Relaxed structures: In3Ga2AlAs6

One point defect at a time was put into In3Ga2AlAs6: Ga vacancy; Al-on-Ga antisite; As vacancy (site 2 of 4). The perfect cell has 24 atoms. Its lattice was held, and the atoms relaxed.

In3Ga2AlAs6 (Pmm2), relaxed in r2SCAN:
{"group": "Pmm2", "cell": {"a": 4.157, "b": 12.469, "c": 5.906}, "sites": [["Al", "1d", 0.5, 0.5, 0.2489], ["As", "1b", 0, 0.5, 0.0213], ["As", "1c", 0.5, 0, 0.4802], ["As", "2g", 0, 0.1668, 0.0203], ["As", "2h", 0.5, 0.3336, 0.4793], ["Ga", "2h", 0.5, 0.1666, 0.2503], ["In", "1a", 0, 0, 0.7502], ["In", "2g", 0, 0.3334, 0.7498]]}

In3Ga2AlAs6 (Pmm2), relaxed in PBEsol:
{"group": "Pmm2", "cell": {"a": 4.15, "b": 12.45, "c": 5.879}, "sites": [["Al", "1d", 0.5, 0.5, 0.2492], ["As", "1b", 0, 0.5, 0.0208], ["As", "1c", 0.5, 0, 0.4804], ["As", "2g", 0, 0.1668, 0.0201], ["As", "2h", 0.5, 0.3333, 0.4797], ["Ga", "2h", 0.5, 0.1665, 0.2502], ["In", "1a", 0, 0, 0.7502], ["In", "2g", 0, 0.3333, 0.7498]]}

A neutral Ga vacancy in In3Ga2AlAs6 (Pmm2), 24-atom cell, relaxed in r2SCAN:
23
Lattice="-4.1567 0 -5.906 4.1567 0 -5.906 0 -12.4693 0" pbc="T T T"
As -0.014 -6.253 -11.692
As -0.01 -2.062 -11.693
As -0.017 -10.389 -11.619
In 0.09 -12.426 -7.395
In 0.092 -8.358 -7.405
In 0.015 -4.158 -7.376
As 0.014 -6.253 -5.786
As 0.01 -2.062 -5.787
As 0.017 -10.389 -5.713
Ga 2.078 -10.39 -4.377
Al -2.078 -6.299 -4.424
Al 2.078 -6.255 -4.413
Ga 2.078 -2.056 -4.404
Ga -2.078 -2.01 -4.388
As -2.078 -12.294 -3.243
As -2.078 -8.481 -3.25
As -2.078 -4.164 -3.103
As 2.078 -4.157 -3.062
As 2.078 -8.312 -3.007
As 2.078 0.001 -3.002
In -0.09 -12.426 -1.489
In -0.092 -8.358 -1.499
In -0.015 -4.158 -1.47

A neutral Ga vacancy in In3Ga2AlAs6 (Pmm2), 24-atom cell, relaxed in PBEsol:
23
Lattice="-4.1499 0 -5.8794 4.1499 0 -5.8794 0 -12.4501 0" pbc="T T T"
As -0.011 -6.264 -11.651
As -0.01 -2.038 -11.652
As 0.102 -10.376 -11.488
In 0.098 -12.362 -7.357
In 0.097 -8.392 -7.362
In 0.016 -4.151 -7.336
As 0.011 -6.264 -5.771
As 0.01 -2.038 -5.772
As -0.102 -10.376 -5.608
Ga 2.075 -10.376 -4.424
Al -2.075 -6.334 -4.384
Al 2.075 -6.258 -4.388
Ga -2.075 -1.959 -4.36
Ga 2.075 -2.038 -4.382
As -2.075 -12.154 -3.277
As -2.075 -8.593 -3.276
As -2.075 -4.15 -3.103
As 2.075 -4.145 -3.054
As 2.075 -12.428 -2.996
As 2.075 -8.325 -3.001
In -0.098 -12.362 -1.478
In -0.097 -8.392 -1.482
In -0.016 -4.151 -1.457

A neutral Al-on-Ga antisite in In3Ga2AlAs6 (Pmm2), 24-atom cell, relaxed in r2SCAN:
24
Lattice="-4.1567 0 -5.906 4.1567 0 -5.906 0 -12.4693 0" pbc="T T T"
As 0.002 -10.39 -11.689
As 0 -6.235 -11.686
As 0 -2.079 -11.692
In 0.002 -8.313 -7.384
In 0 -4.157 -7.383
In 0.003 0.001 -7.382
As -0.002 -10.39 -5.783
As 0 -6.235 -5.78
As 0 -2.079 -5.786
Al -2.078 -10.392 -4.428
Ga 2.078 -10.393 -4.431
Al -2.078 -6.234 -4.434
Al 2.078 -6.235 -4.435
Ga -2.078 -2.079 -4.427
Ga 2.078 -2.077 -4.427
As -2.078 -8.312 -3.08
As 2.078 -8.311 -3.075
As -2.078 -4.159 -3.076
As 2.078 -4.159 -3.075
As -2.078 0.001 -3.075
As 2.078 0.001 -3.069
In -0.002 -8.313 -1.478
In 0 -4.157 -1.477
In -0.003 0.001 -1.476

A neutral Al-on-Ga antisite in In3Ga2AlAs6 (Pmm2), 24-atom cell, relaxed in PBEsol:
24
Lattice="-4.1499 0 -5.8794 4.1499 0 -5.8794 0 -12.4501 0" pbc="T T T"
As -0.001 -10.374 -11.638
As 0 -6.225 -11.637
As 0 -2.075 -11.64
In 0.002 -8.3 -7.351
In 0 -4.15 -7.35
In 0.003 0 -7.348
As 0.001 -10.374 -5.758
As 0 -6.225 -5.757
As 0 -2.075 -5.761
Al -2.075 -10.377 -4.408
Ga 2.075 -10.378 -4.411
Al -2.075 -6.223 -4.414
Al 2.075 -6.225 -4.414
Ga -2.075 -2.076 -4.408
Ga 2.075 -2.072 -4.408
As -2.075 -8.299 -3.063
As 2.075 -8.302 -3.059
As -2.075 -4.15 -3.06
As 2.075 -4.149 -3.059
As -2.075 -0.002 -3.06
As 2.075 0.001 -3.054
In -0.002 -8.3 -1.471
In 0 -4.15 -1.471
In -0.003 0 -1.469

A neutral As vacancy (site 2 of 4) in In3Ga2AlAs6 (Pmm2), 24-atom cell, relaxed in r2SCAN:
{"group": "Amm2", "cell": {"a": 12.469, "b": 8.313, "c": 11.812}, "sites": [["Al", "2b", 0.5, 0, 0.1204], ["Al", "2b", 0.5, 0, 0.6191], ["As", "2a", 0, 0, 0.4976], ["As", "4c", 0.3324, 0, 0.5061], ["As", "4c", 0.3338, 0, 0.0035], ["As", "4e", 0.5, 0.2495, 0.7346], ["As", "8f", 0.1561, 0.2446, 0.7411], ["Ga", "4c", 0.1627, 0, 0.618], ["Ga", "4c", 0.1875, 0, 0.1433], ["In", "4d", 0, 0.1979, 0.9028], ["In", "8f", 0.3306, 0.2466, 0.368]]}

A neutral As vacancy (site 2 of 4) in In3Ga2AlAs6 (Pmm2), 24-atom cell, relaxed in PBEsol:
{"group": "Amm2", "cell": {"a": 12.45, "b": 8.3, "c": 11.759}, "sites": [["Al", "2b", 0.5, 0, 0.1196], ["Al", "2b", 0.5, 0, 0.6187], ["As", "2a", 0, 0, 0.4966], ["As", "4c", 0.3316, 0, 0.5062], ["As", "4c", 0.3326, 0, 0.0027], ["As", "4e", 0.5, 0.2497, 0.7347], ["As", "8f", 0.1542, 0.2441, 0.742], ["Ga", "4c", 0.1621, 0, 0.6184], ["Ga", "4c", 0.1841, 0, 0.1417], ["In", "4d", 0, 0.1962, 0.9055], ["In", "8f", 0.3299, 0.246, 0.3673]]}
